Relaxed structures: Ba2SnTiO6

A uniaxial stress strained Ba2SnTiO6 along [100]. Positive strain is tensile. The atoms and the rest of the lattice relaxed, so that the only stress is the imposed one.

Ba2SnTiO6 (P4/mmm), -0.5% uniaxial strain along [100], relaxed in PBEsol (VASP):
{"group": "Pmmm", "cell": {"a": 4.047, "b": 4.073, "c": 8.108}, "sites": [["Ba", "2q", 0, 0, 0.2423], ["O", "1b", 0.5, 0, 0], ["O", "1d", 0.5, 0, 0.5], ["O", "1e", 0, 0.5, 0], ["O", "1g", 0, 0.5, 0.5], ["O", "2t", 0.5, 0.5, 0.2404], ["Sn", "1h", 0.5, 0.5, 0.5], ["Ti", "1f", 0.5, 0.5, 0]]}

Ba2SnTiO6 (P4/mmm), +0.5% uniaxial strain along [100], relaxed in PBEsol (VASP):
{"group": "Pmmm", "cell": {"a": 4.062, "b": 4.088, "c": 8.088}, "sites": [["Ba", "2q", 0, 0, 0.2423], ["O", "1b", 0.5, 0, 0], ["O", "1d", 0.5, 0, 0.5], ["O", "1e", 0, 0.5, 0], ["O", "1g", 0, 0.5, 0.5], ["O", "2t", 0.5, 0.5, 0.2404], ["Sn", "1h", 0.5, 0.5, 0.5], ["Ti", "1f", 0.5, 0.5, 0]]}

Ba2SnTiO6 (P4/mmm), +1% uniaxial strain along [100], relaxed in PBEsol (VASP):
{"group": "Pmmm", "cell": {"a": 4.058, "b": 4.108, "c": 8.078}, "sites": [["Ba", "2q", 0, 0, 0.2423], ["O", "1b", 0.5, 0, 0], ["O", "1d", 0.5, 0, 0.5], ["O", "1e", 0, 0.5, 0], ["O", "1g", 0, 0.5, 0.5], ["O", "2t", 0.5, 0.5, 0.2404], ["Sn", "1h", 0.5, 0.5, 0.5], ["Ti", "1f", 0.5, 0.5, 0]]}

Ba2SnTiO6 (P4/mmm), +1% uniaxial strain along [100], other dimensions held, relaxed in PBEsol (VASP):
{"group": "Pmmm", "cell": {"a": 4.067, "b": 4.108, "c": 8.097}, "sites": [["Ba", "2q", 0, 0, 0.2422], ["O", "1b", 0.5, 0, 0], ["O", "1d", 0.5, 0, 0.5], ["O", "1e", 0, 0.5, 0], ["O", "1g", 0, 0.5, 0.5], ["O", "2t", 0.5, 0.5, 0.2404], ["Sn", "1h", 0.5, 0.5, 0.5], ["Ti", "1f", 0.5, 0.5, 0]]}
